Crystal record: Mo2OF8 (C2/m)

Mo2OF8 was derived from W2OF8 (Cm) by replacing W by Mo.

We optimised the atoms and lattice with plane-wave r2SCAN+rVV10, keeping the symmetry. We then ran the hybrid HSE06 on the result. For comparison we relaxed it with rVV10.

Computing times, on virtual CPUs of a shared AMD EPYC server
Method | k-points | One run
r2SCAN+rVV10 | 6×6×5 | 69 s on 2 CPUs
rVV10 | 6×6×5 | 66 s on 1 CPU
HSE06 | 4×4×3 | 88 s on 2 CPUs
PBEsol+DMFT (w2dynamics) | 8×8×6 | not given
One run is the wall time to compute the 11-atom cell from scratch, at fixed geometry with those k-points, plus any analysis of its bands, orbitals and charges, which differs between methods. DMFT's k-points and times are for primitive cells, which can have fewer atoms, and one run covers its bands and all the iterations of its loop.

Bulk Mo2OF8 was computed with parallel spins. At its relaxed geometry under rVV10, the lower of two antiparallel starts ends within 15 meV per magnetic atom, so the true order is left open.

The crystal is monoclinic (C2/m). Its primitive cell in POSCAR format:
Mo2OF8
1.0
1.9796 -4.8453 0.0368
-5.2341 -0.0172 0.0368
0.028 0.0418 -6.4091
O F Mo
1 8 2
Direct
0.8847 0.8847 0.2661
0.6942 0.6942 0.8435
0.4659 0.4659 0.4566
0.3036 0.3036 0.0757
0.0753 0.0753 0.6887
0.7622 0.1842 0.9735
0.1842 0.7622 0.9735
0.5853 0.0072 0.5587
0.0072 0.5853 0.5587
0.0025 0.0025 0.0037
0.767 0.767 0.5285

Mo has 5 F at 1.81 to 2.07 and 1 O at 1.83 Å.

Band gap (eV): r2SCAN+rVV10 gives 0.87, HSE06 gives 1.69, rVV10 gives 0.39
Formation energy (eV/atom): r2SCAN+rVV10 gives −2.621, rVV10 gives −2.521
Spin moment per atom (μB): r2SCAN+rVV10 gives 0.18, HSE06 gives 0.18, rVV10 gives 0.18
Volume per atom (Å³): r2SCAN+rVV10 gives 14.79, rVV10 gives 15.31

In r2SCAN+rVV10 the valence edge is mainly Mo d and F p; the conduction edge is mainly Mo d. Dynamical mean-field theory (PBEsol+DMFT in w2dynamics; U = 3.7 eV and J = 0.53 eV on Mo d; a static U of 12 eV on F p and 8 eV on O p) describes the paramagnet at 600 K. Such results depend on U and J, and some true Mott insulators stay metals. The paramagnet is a bad metal, in which d electrons of Mo scatter too strongly to form quasiparticles, so it has no mass enhancement. It has unscreened d moments of up to 0.7 μB.

At 0 K, r2SCAN+rVV10 finds no imaginary vibration at the zone centre, though rVV10 finds almost no stiffness against one strain.